Crystal record: Ta3MoC4 (Pm-3m)

This crystal was derived from TaC (Fm-3m) by replacing 25% of the Ta by Nb in an ordered pattern, then replacing Nb by Mo.

We optimised the atoms and lattice with plane-wave PBE in VASP, keeping the symmetry. For comparison we relaxed it with the machine-learned potential PET-OMat-S.

Computing times, on virtual CPUs of a shared server
Method | k-points | One run
PBE (VASP) | 9×9×9 | 47 s on 1 CPU
PET-OMat-S | n/a | under 1 s on 1 CPU
One run is the wall time to compute the 8-atom cell from scratch, at fixed geometry with those k-points, plus any analysis of its bands, orbitals and charges, which differs between methods.

The density of states is a broadened average over interpolated bands, and can be 20% or more from the value at the Fermi level itself. The formation energy's elemental references include diamond-cubic C.

The crystal is cubic (Pm-3m). Its primitive cell in POSCAR format:
Ta3MoC4
1.0
0 -4.4533 0
0 0 4.4533
-4.4533 0 0
C Mo Ta
4 1 3
Direct
0.5 0.5 0.5
0.5 0 0
0 0.5 0
0 0 0.5
0 0 0
0 0.5 0.5
0.5 0 0.5
0.5 0.5 0

Property | PBE | PET-OMat-S
Formation energy (eV/atom) | −0.454 | −0.441
Volume per atom (Å³) | 11.04 | 11.03
Bulk modulus (GPa) | 327 | 325
Density of states at E_F (states/eV per atom) | 0.41 | n/a
Shear modulus (GPa) | 215 | 181
Debye temperature from elasticity (K) | 604 | 557

It has no band gap in PBE, and the states at the Fermi level are mainly Mo d and Ta d.

At 0 K, PET-OMat-S finds it unstable, with imaginary vibration in a supercell of 64 atoms (down to 142i cm⁻¹).